TlInTiF6 (Cm)

The starting structure is a calculated one from the Alexandria database (agm005068605).

Structure relaxed by r2SCAN in our DFT code. Also run on that structure: the hybrid HISS (our DFT code). Relaxed separately: the hybrid HSE06 (our DFT code) and PBEsol (our DFT code).

Computing times, on virtual CPUs of a shared AMD EPYC server
Method | k-points | One run
r2SCAN (our DFT code) | 5×5×6 | 69 s on 1 CPU
r2SCAN (VASP) | 5×5×6 | not given
PBEsol (our DFT code) | 5×5×6 | 44 s on 1 CPU
r2SCAN+rVV10+SOC (our DFT code) | 5×5×6 | 85 s on 2 CPUs
HSE06 (our DFT code) | 5×5×6 | 2.4 min on 2 CPUs
HISS (our DFT code) | 3×3×3 | 59 s on 1 CPU
One run is the wall time to compute the 9-atom cell from scratch, at fixed geometry with those k-points, plus any analysis of its bands, orbitals and charges, which differs between methods.

Spin-orbit coupling is left out of the properties listed below, though the crystal holds Tl. HISS is a doubly range-separated hybrid on PBE, with exact exchange only at middle range.

Property | Method and value
Band gap (eV) | r2SCAN gives 2.64, HSE06 gives 4.12, PBEsol gives 2.60, HISS gives 3.84
Formation energy (eV/atom) | r2SCAN gives −2.941, HSE06 gives −2.838, PBEsol gives −2.692
Volume per atom (Å³) | r2SCAN gives 16.40, HSE06 gives 18.19, PBEsol gives 16.18
Bulk modulus (GPa) | PBEsol gives 22
Harmonic-mean hole mass (m_e) | r2SCAN gives 2.27, PBEsol gives 1.86
Shear modulus (GPa) | PBEsol gives 7
Debye temperature from elasticity (K) | PBEsol gives 148
Highest TO phonon at Γ (cm⁻¹) | PBEsol gives 582

In r2SCAN the gap is indirect; the valence edge is mainly In s; the conduction edge is mainly Ti d. The machine-learned potential SevenNet-l3i5 has no result, as it relaxes the parent to another structure.

At 0 K, PBEsol finds no imaginary vibration at the zone centre.

The crystal is monoclinic, Cm (No. 8), with a = 9.669 Å, b = 6.195 Å, c = 4.932 Å, β = 92.3°. Its sites are F 2a (0.525, 0, 0.023), 2a (0.778, 0, 0.617), 4b (0.040, 0.290, 0.485), 4b (0.254, 0.280, 0.163); Ti 2a (0.655, 0, 0.322); In 2a (0.340, 0, 0.652); Tl 2a (0.007, 0, 0.989). Ti has 6 F at 1.84 to 1.91 Å; In has 3 F at 2.50 to 2.51 Å.